Relaxed structures: Cr2AlB2

Biaxial strain was applied to Cr2AlB2 in the (100) plane. Positive strain is tensile. Indices refer to the conventional cell of the ordered crystal (Cmmm). The atoms and the rest of the lattice relaxed, so that the only stress is the imposed one.

Cr2AlB2 (Cmmm), -1% biaxial strain in the (100) plane, relaxed in PBEsol (VASP):
{"group": "Cmmm", "cell": {"a": 2.915, "b": 10.866, "c": 2.872}, "sites": [["Al", "2a", 0, 0, 0], ["B", "4i", 0, 0.2052, 0], ["Cr", "4j", 0, 0.3525, 0.5]]}

Cr2AlB2 (Cmmm), -0.5% biaxial strain in the (100) plane, relaxed in PBEsol (VASP):
{"group": "Cmmm", "cell": {"a": 2.909, "b": 10.92, "c": 2.887}, "sites": [["Al", "2a", 0, 0, 0], ["B", "4i", 0, 0.2053, 0], ["Cr", "4j", 0, 0.3522, 0.5]]}

Cr2AlB2 (Cmmm), +0.5% biaxial strain in the (100) plane, relaxed in PBEsol (VASP):
{"group": "Cmmm", "cell": {"a": 2.896, "b": 11.03, "c": 2.916}, "sites": [["Al", "2a", 0, 0, 0], ["B", "4i", 0, 0.2054, 0], ["Cr", "4j", 0, 0.3515, 0.5]]}

Cr2AlB2 (Cmmm), +1% biaxial strain in the (100) plane, relaxed in PBEsol (VASP):
{"group": "Cmmm", "cell": {"a": 2.89, "b": 11.085, "c": 2.93}, "sites": [["Al", "2a", 0, 0, 0], ["B", "4i", 0, 0.2054, 0], ["Cr", "4j", 0, 0.3512, 0.5]]}

Cr2AlB2 (Cmmm), +1% biaxial strain in the (100) plane, relaxed in r2SCAN (VASP):
{"group": "Cmmm", "cell": {"a": 2.897, "b": 11.098, "c": 2.943}, "sites": [["Al", "2a", 0, 0, 0], ["B", "4i", 0, 0.2052, 0], ["Cr", "4j", 0, 0.3513, 0.5]]}

Cr2AlB2 (Cmmm), +1% biaxial strain in the (100) plane, other dimensions held, relaxed in PBEsol (VASP):
{"group": "Cmmm", "cell": {"a": 2.902, "b": 11.085, "c": 2.93}, "sites": [["Al", "2a", 0, 0, 0], ["B", "4i", 0, 0.2055, 0], ["Cr", "4j", 0, 0.3511, 0.5]]}
